Relaxed structures: VTiCN

A uniaxial stress strained VTiCN along [0001]. Positive strain is tensile. The atoms and the rest of the lattice relaxed, so that the only stress is the imposed one.

VTiCN (R3m), -0.5% uniaxial strain along [0001], relaxed in LDA (VASP):
{"group": "R3m", "cell": {"a": 2.929, "c": 14.322}, "sites": [["C", "3a", 0, 0, 0.7474], ["N", "3a", 0, 0, 0.2517], ["Ti", "3a", 0, 0, 0.4991], ["V", "3a", 0, 0, 0.0018]]}

VTiCN (R3m), -1% uniaxial strain along [0001], relaxed in LDA (VASP):
{"group": "R3m", "cell": {"a": 2.933, "c": 14.25}, "sites": [["C", "3a", 0, 0, 0.2526], ["N", "3a", 0, 0, 0.7483], ["Ti", "3a", 0, 0, 0.5008], ["V", "3a", 0, 0, 0.9983]]}

VTiCN (R3m), -1.5% uniaxial strain along [0001], relaxed in LDA (VASP):
{"group": "R3m", "cell": {"a": 2.936, "c": 14.178}, "sites": [["C", "3a", 0, 0, 0.2526], ["N", "3a", 0, 0, 0.7483], ["Ti", "3a", 0, 0, 0.5007], ["V", "3a", 0, 0, 0.9984]]}

VTiCN (R3m), -1.5% uniaxial strain along [0001], other dimensions held, relaxed in LDA (VASP):
{"group": "R3m", "cell": {"a": 2.925, "c": 14.178}, "sites": [["C", "3a", 0, 0, 0.2526], ["N", "3a", 0, 0, 0.7483], ["Ti", "3a", 0, 0, 0.5007], ["V", "3a", 0, 0, 0.9984]]}
